Relaxed structures: ZrTa3Si4

In ZrTa3Si4, every Si atom was replaced by C or Ge. Each began in the structure of ZrTa3Si4, and the atoms and the lattice relaxed within its symmetry.

ZrTa3Ge4 (Pmm2), relaxed in PBE (VASP):
{"group": "Pmm2", "cell": {"a": 3.167, "b": 8.494, "c": 5.256}, "sites": [["Ge", "2g", 0, 0.2428, 0.6366], ["Ge", "2h", 0.5, 0.2485, 0.1244], ["Ta", "1a", 0, 0, 0.9734], ["Ta", "1b", 0, 0.5, 0.9709], ["Ta", "1c", 0.5, 0, 0.4677], ["Zr", "1d", 0.5, 0.5, 0.472]]}

ZrTa3Ge4 (Pmm2), held on the lattice of ZrTa3Si4, relaxed in PBE (VASP):
{"group": "Pmm2", "cell": {"a": 3.439, "b": 7.897, "c": 4.896}, "sites": [["Ge", "2g", 0, 0.244, 0.6052], ["Ge", "2h", 0.5, 0.2502, 0.0953], ["Ta", "1a", 0, 0, 0.0021], ["Ta", "1b", 0, 0.5, 0.0024], ["Ta", "1c", 0.5, 0, 0.496], ["Zr", "1d", 0.5, 0.5, 0.5044]]}
